Relaxed structures: Ir2Ni

The outermost plane of Ir on both faces of a (0001) film of Ir2Ni was replaced by Ru, Rh or Pd. The film has 6 atoms in its cell. They relaxed, at the in-plane lattice that an earlier step gave it.

A (0001) film of Ir2Ni, about 13 Å thick ({111} on the underlying cubic axes), spin-polarized, relaxed in PBE (VASP):
6
Lattice="2.6997 0 0 -1.3499 2.338 0 0 0 23.5646" pbc="T T F"
Ir 1.35 0.779 6.542
Ni 0 0 8.577
Ir 0 1.559 10.663
Ir 1.35 0.779 12.902
Ni 0 0 14.987
Ir 0 1.559 17.022

A (0001) film of Ir2Ni, about 13 Å thick ({111} on the underlying cubic axes), with Ru for the outermost Ir, spin-polarized, relaxed in PBE (VASP):
6
Lattice="2.6997 0 0 -1.3499 2.338 0 0 0 23.4805" pbc="T T F"
Ru 1.35 0.779 6.529
Ni 0 0 8.517
Ir 0 1.559 10.619
Ir 1.35 0.779 12.861
Ni 0 0 14.963
Ru 0 1.559 16.952

A (0001) film of Ir2Ni, about 13 Å thick ({111} on the underlying cubic axes), with Rh for the outermost Ir, spin-polarized, relaxed in PBE (VASP):
6
Lattice="2.6997 0 0 -1.3499 2.338 0 0 0 23.4805" pbc="T T F"
Rh 1.35 0.779 6.507
Ni 0 0 8.534
Ir 0 1.559 10.619
Ir 1.35 0.779 12.862
Ni 0 0 14.947
Rh 0 1.559 16.974

A (0001) film of Ir2Ni, about 13 Å thick ({111} on the underlying cubic axes), with Pd for the outermost Ir, spin-polarized, relaxed in PBE (VASP):
6
Lattice="2.6997 0 0 -1.3499 2.338 0 0 0 23.4805" pbc="T T F"
Pd 1.35 0.779 6.456
Ni 0 0 8.574
Ir 0 1.559 10.62
Ir 1.35 0.779 12.86
Ni 0 0 14.906
Pd 0 1.559 17.024
